Relaxed structures: Ga7AlP8

Biaxial strain was applied to Ga7AlP8 in the (0001) plane. Positive strain is tensile. The atoms and the rest of the lattice relaxed, so that the only stress is the imposed one.

Ga7AlP8 (P3m1), -1% biaxial strain in the (0001) plane, relaxed in PBEsol (VASP):
{"group": "P3m1", "cell": {"a": 3.797, "c": 25.378}, "sites": [["Al", "1a", 0, 0, 0.1248], ["Ga", "1a", 0, 0, 0.3749], ["Ga", "1a", 0, 0, 0.6246], ["Ga", "1a", 0, 0, 0.8743], ["Ga", "1b", "1/3", "2/3", 0.25], ["Ga", "1b", "1/3", "2/3", 0.4998], ["Ga", "1b", "1/3", "2/3", 0.7495], ["Ga", "1b", "1/3", "2/3", 0.9991], ["P", "1a", 0, 0, 0.0313], ["P", "1a", 0, 0, 0.282], ["P", "1a", 0, 0, 0.5317], ["P", "1a", 0, 0, 0.7814], ["P", "1b", "1/3", "2/3", 0.1571], ["P", "1b", "1/3", "2/3", 0.4068], ["P", "1b", "1/3", "2/3", 0.6565], ["P", "1b", "1/3", "2/3", 0.9062]]}

Ga7AlP8 (P3m1), -2% biaxial strain in the (0001) plane, relaxed in PBEsol (VASP):
{"group": "P3m1", "cell": {"a": 3.758, "c": 25.486}, "sites": [["Al", "1a", 0, 0, 0.1245], ["Ga", "1a", 0, 0, 0.3747], ["Ga", "1a", 0, 0, 0.6243], ["Ga", "1a", 0, 0, 0.874], ["Ga", "1b", "1/3", "2/3", 0.2498], ["Ga", "1b", "1/3", "2/3", 0.4995], ["Ga", "1b", "1/3", "2/3", 0.7491], ["Ga", "1b", "1/3", "2/3", 0.9987], ["P", "1a", 0, 0, 0.0315], ["P", "1a", 0, 0, 0.2823], ["P", "1a", 0, 0, 0.532], ["P", "1a", 0, 0, 0.7816], ["P", "1b", "1/3", "2/3", 0.1575], ["P", "1b", "1/3", "2/3", 0.4072], ["P", "1b", "1/3", "2/3", 0.6568], ["P", "1b", "1/3", "2/3", 0.9064]]}

Ga7AlP8 (P3m1), -3% biaxial strain in the (0001) plane, relaxed in PBEsol (VASP):
{"group": "P3m1", "cell": {"a": 3.72, "c": 25.6}, "sites": [["Al", "1a", 0, 0, 0.1242], ["Ga", "1a", 0, 0, 0.3745], ["Ga", "1a", 0, 0, 0.624], ["Ga", "1a", 0, 0, 0.8736], ["Ga", "1b", "1/3", "2/3", 0.2496], ["Ga", "1b", "1/3", "2/3", 0.4993], ["Ga", "1b", "1/3", "2/3", 0.7488], ["Ga", "1b", "1/3", "2/3", 0.9983], ["P", "1a", 0, 0, 0.0317], ["P", "1a", 0, 0, 0.2827], ["P", "1a", 0, 0, 0.5323], ["P", "1a", 0, 0, 0.7819], ["P", "1b", "1/3", "2/3", 0.1579], ["P", "1b", "1/3", "2/3", 0.4075], ["P", "1b", "1/3", "2/3", 0.6571], ["P", "1b", "1/3", "2/3", 0.9066]]}

Ga7AlP8 (P3m1), -3% biaxial strain in the (0001) plane, other dimensions held, relaxed in PBEsol (VASP):
{"group": "P3m1", "cell": {"a": 3.72, "c": 25.275}, "sites": [["Al", "1a", 0, 0, 0.1243], ["Ga", "1a", 0, 0, 0.3746], ["Ga", "1a", 0, 0, 0.6242], ["Ga", "1a", 0, 0, 0.8739], ["Ga", "1b", "1/3", "2/3", 0.2498], ["Ga", "1b", "1/3", "2/3", 0.4994], ["Ga", "1b", "1/3", "2/3", 0.749], ["Ga", "1b", "1/3", "2/3", 0.9986], ["P", "1a", 0, 0, 0.0316], ["P", "1a", 0, 0, 0.2825], ["P", "1a", 0, 0, 0.5321], ["P", "1a", 0, 0, 0.7817], ["P", "1b", "1/3", "2/3", 0.1577], ["P", "1b", "1/3", "2/3", 0.4073], ["P", "1b", "1/3", "2/3", 0.6569], ["P", "1b", "1/3", "2/3", 0.9065]]}
